Relaxed structures: CaAl2O4

The amount of H in CaAl2O4 was varied, by putting it in place of one O atom (site 3 of 4) in cells of 28 and 14 atoms. In each cell the atoms and the lattice relaxed.

H substituting for O (site 3 of 4) in CaAl2O4 (P21/m), 6.25% H, spin-polarized, relaxed in HSE06 (VASP):
28
Lattice="-5.5544 -3.7639 0.0016 5.5544 -3.7639 -0.0016 -1.3747 3.7639 7.0229" pbc="T T T"
O -2.086 -4.705 0.48
O 0.72 -4.705 0.547
O 3.468 -4.705 0.455
O 0.654 -0.941 0.496
Al -4.854 -2.833 0.792
Al 0.7 -2.813 0.79
Al -2.11 -2.809 0.907
Al 3.445 -2.837 0.906
O -3.536 -2.901 2.117
O -0.65 -2.846 2.086
O 4.904 -2.8 2.084
O 2.018 -2.745 2.115
Ca 0.8 -4.705 2.974
Ca 0.658 -0.941 2.997
Ca -2.027 -2.798 3.952
Ca -2.027 0.916 3.952
O -6.222 -0.941 4.913
O 2.129 -0.941 4.864
H -3.481 -0.941 5.039
O -0.738 -0.941 4.969
Al 0.738 -0.941 6.122
Al -4.885 -0.941 6.216
Al 3.459 -0.941 6.184
Al -2.029 -0.941 6.324
O -2.078 -2.807 6.486
O -4.845 0.934 6.535
O -2.078 0.925 6.486
O 0.709 0.948 6.533

H substituting for O (site 3 of 4) in CaAl2O4 (P21/m), 6.25% H, spin-polarized, relaxed in PBEsol (VASP):
28
Lattice="-5.5696 -3.7655 0.0101 5.5696 -3.7655 -0.0101 -1.3891 3.7655 6.9945" pbc="T T T"
O -2.094 -4.707 0.478
O 0.721 -4.707 0.548
O 3.477 -4.707 0.46
O 0.659 -0.941 0.504
Al -4.865 -2.831 0.807
Al 0.704 -2.818 0.797
Al -2.114 -2.809 0.915
Al 3.455 -2.839 0.905
O -3.543 -2.888 2.138
O -0.649 -2.847 2.097
O 2.027 -2.76 2.127
O -0.649 0.965 2.097
Ca 0.773 -4.707 2.979
Ca 0.661 -0.941 2.993
Ca -2.035 -2.818 3.941
Ca -2.035 0.935 3.941
O 2.126 -0.941 4.826
O -0.693 -4.707 4.877
O -0.754 -0.941 4.924
H -3.485 -0.941 4.962
Al 0.727 -0.941 6.085
Al -4.911 -0.941 6.181
Al 3.456 -0.941 6.152
Al -2.047 -0.941 6.282
O -2.096 -2.809 6.453
O -4.869 0.936 6.507
O -2.096 0.926 6.453
O 0.7 0.947 6.497

H substituting for O (site 3 of 4) in CaAl2O4 (P21/m), 6.25% H, spin-polarized, relaxed in r2SCAN (VASP):
28
Lattice="-5.5626 -3.7547 0.0031 5.5626 -3.7547 -0.0031 -1.3785 3.7547 7.0257" pbc="T T T"
O -2.089 -4.693 0.476
O 0.72 -4.693 0.545
O 3.473 -4.693 0.459
O 0.657 -0.939 0.497
Al -4.86 -2.825 0.796
Al 0.702 -2.807 0.793
Al -2.111 -2.803 0.908
Al 3.451 -2.829 0.905
O -3.539 -2.891 2.118
O -0.651 -2.837 2.086
O 4.912 -2.795 2.083
O 2.023 -2.741 2.115
Ca 0.795 -4.693 2.988
Ca 0.656 -0.939 3.004
Ca -2.035 -2.797 3.953
Ca -2.035 0.92 3.953
O -6.235 -0.939 4.918
O 2.13 -0.939 4.868
H -3.485 -0.939 5.034
O -0.741 -0.939 4.968
Al 0.735 -0.939 6.122
Al -4.894 -0.939 6.215
Al 3.463 -0.939 6.188
Al -2.034 -0.939 6.321
O -2.082 -2.801 6.488
O -4.854 0.933 6.537
O -2.082 0.924 6.488
O 0.709 0.945 6.534

H substituting for O (site 3 of 4) in CaAl2O4 (P21/m), 12.5% H, spin-polarized, relaxed in HSE06 (VASP):
14
Lattice="0 -3.7415 0 -5.6025 0 0.0933 1.501 0 -7.1006" pbc="T T T"
O -0.613 -0.935 -6.66
O -3.419 -0.935 -6.477
Al -3.395 -2.806 -6.188
Al -0.632 -2.806 -6.179
O 0.828 -2.806 -5.013
O -2.017 -2.806 -4.925
Ca -3.397 -0.935 -3.961
Ca -0.551 -2.806 -3.091
H -2.028 -0.935 -2.089
O -4.971 -0.935 -1.99
Al -3.565 -0.935 -0.793
Al -0.687 -0.935 -0.748
O -0.725 -2.806 -0.534
O -3.541 -2.806 -0.402

H substituting for O (site 3 of 4) in CaAl2O4 (P21/m), 12.5% H, spin-polarized, relaxed in PBEsol (VASP):
14
Lattice="0 -3.7513 0 -5.6125 0 0.0908 1.501 0 -7.0629" pbc="T T T"
O -0.613 -0.938 -6.605
O -3.425 -0.938 -6.444
Al -3.402 -2.813 -6.156
Al -0.635 -2.813 -6.133
O 0.838 -2.813 -4.965
O -2.032 -2.813 -4.874
Ca -3.411 -0.938 -3.947
Ca -0.536 -2.813 -3.085
H -2.063 -0.938 -2.074
O -4.979 -0.938 -2.008
Al -3.562 -0.938 -0.804
Al -0.693 -0.938 -0.758
O -0.728 -2.813 -0.541
O -3.54 -2.813 -0.412

H substituting for O (site 3 of 4) in CaAl2O4 (P21/m), 12.5% H, spin-polarized, relaxed in r2SCAN (VASP):
14
Lattice="0 -3.7361 0 -5.6095 0 0.0842 1.4914 0 -7.0947" pbc="T T T"
O -0.623 -0.934 -6.655
O -3.433 -0.934 -6.482
Al -3.41 -2.802 -6.191
Al -0.644 -2.802 -6.176
O 0.817 -2.802 -5.009
O -2.033 -2.802 -4.927
Ca -3.417 -0.934 -3.959
Ca -0.565 -2.802 -3.089
H -2.029 -0.934 -2.081
O -4.973 -0.934 -2.002
Al -3.565 -0.934 -0.803
Al -0.686 -0.934 -0.752
O -0.724 -2.802 -0.537
O -3.542 -2.802 -0.412
